Relaxed structures: In2S3

Biaxial strain was applied to In2S3 in the (10-10) plane. Positive strain is tensile. The atoms and the rest of the lattice relaxed, so that the only stress is the imposed one.

In2S3 (R-3c), -1% biaxial strain in the (10-10) plane, relaxed in PBE (Quantum ESPRESSO):
{"group": "C2/c", "cell": {"a": 11.665, "b": 6.6, "c": 7.062, "beta": 123.31}, "sites": [["In", "8f", 0.1069, 0.2488, 0.0673], ["S", "4e", 0, 0.0482, 0.25], ["S", "8f", 0.1487, 0.3985, 0.7494]]}

In2S3 (R-3c), +1% biaxial strain in the (10-10) plane, relaxed in PBE (Quantum ESPRESSO):
{"group": "C2/c", "cell": {"a": 11.438, "b": 6.734, "c": 7.131, "beta": 122.41}, "sites": [["In", "8f", 0.1036, 0.2511, 0.0642], ["S", "4e", 0, 0.0476, 0.25], ["S", "8f", 0.1491, 0.3992, 0.7505]]}

In2S3 (R-3c), +2% biaxial strain in the (10-10) plane, relaxed in PBE (Quantum ESPRESSO):
{"group": "C2/c", "cell": {"a": 11.339, "b": 6.8, "c": 7.167, "beta": 121.96}, "sites": [["In", "8f", 0.1022, 0.252, 0.063], ["S", "4e", 0, 0.0477, 0.25], ["S", "8f", 0.1494, 0.3993, 0.751]]}

In2S3 (R-3c), +2% biaxial strain in the (10-10) plane, other dimensions held, relaxed in PBE (Quantum ESPRESSO):
{"group": "C2/c", "cell": {"a": 11.548, "b": 6.8, "c": 7.196, "beta": 122.34}, "sites": [["In", "8f", 0.1034, 0.2511, 0.0633], ["S", "4e", 0, 0.0479, 0.25], ["S", "8f", 0.149, 0.3988, 0.7504]]}
